Relaxed structures: Mg2ScTaO6

In Mg2ScTaO6, every Sc atom was replaced by Y, La or Lu. Each began in the structure of Mg2ScTaO6, and the atoms and the lattice relaxed within its symmetry.

Mg2ScTaO6 (P4/mmm), unstable to distortion according to a learned potential, relaxed in PBEsol:
{"group": "P4/mmm", "cell": {"a": 3.939, "c": 8.01}, "sites": [["Mg", "2h", 0.5, 0.5, 0.1863], ["O", "2e", 0, 0.5, 0.5], ["O", "2f", 0, 0.5, 0], ["O", "2g", 0, 0, 0.2551], ["Sc", "1a", 0, 0, 0], ["Ta", "1b", 0, 0, 0.5]]}

Mg2YTaO6 (P4/mmm), unstable to distortion according to a learned potential, relaxed in PBEsol:
{"group": "P4/mmm", "cell": {"a": 4.096, "c": 8.22}, "sites": [["Mg", "2h", 0.5, 0.5, 0.1953], ["O", "2e", 0, 0.5, 0.5], ["O", "2f", 0, 0.5, 0], ["O", "2g", 0, 0, 0.2647], ["Ta", "1b", 0, 0, 0.5], ["Y", "1a", 0, 0, 0]]}

Mg2LaTaO6 (P4/mmm), unstable to distortion according to a learned potential, relaxed in PBEsol:
{"group": "P4/mmm", "cell": {"a": 4.223, "c": 8.519}, "sites": [["La", "1a", 0, 0, 0], ["Mg", "2h", 0.5, 0.5, 0.2342], ["O", "2e", 0, 0.5, 0.5], ["O", "2f", 0, 0.5, 0], ["O", "2g", 0, 0, 0.2766], ["Ta", "1b", 0, 0, 0.5]]}

Mg2LuTaO6 (P4/mmm), unstable to distortion according to a learned potential, relaxed in PBEsol:
{"group": "P4/mmm", "cell": {"a": 4.05, "c": 8.147}, "sites": [["Lu", "1a", 0, 0, 0], ["Mg", "2h", 0.5, 0.5, 0.1929], ["O", "2e", 0, 0.5, 0.5], ["O", "2f", 0, 0.5, 0], ["O", "2g", 0, 0, 0.2617], ["Ta", "1b", 0, 0, 0.5]]}

Mg2YTaO6 (P4/mmm), held on the lattice of Mg2ScTaO6, relaxed in r2SCAN:
{"group": "P4/mmm", "cell": {"a": 3.943, "c": 8.025}, "sites": [["Mg", "2h", 0.5, 0.5, 0.1948], ["O", "2e", 0, 0.5, 0.5], ["O", "2f", 0, 0.5, 0], ["O", "2g", 0, 0, 0.2629], ["Ta", "1b", 0, 0, 0.5], ["Y", "1a", 0, 0, 0]]}

Mg2YTaO6 (P4/mmm), held on the lattice of Mg2ScTaO6, relaxed in PBEsol:
{"group": "P4/mmm", "cell": {"a": 3.939, "c": 8.01}, "sites": [["Mg", "2h", 0.5, 0.5, 0.1958], ["O", "2e", 0, 0.5, 0.5], ["O", "2f", 0, 0.5, 0], ["O", "2g", 0, 0, 0.2624], ["Ta", "1b", 0, 0, 0.5], ["Y", "1a", 0, 0, 0]]}
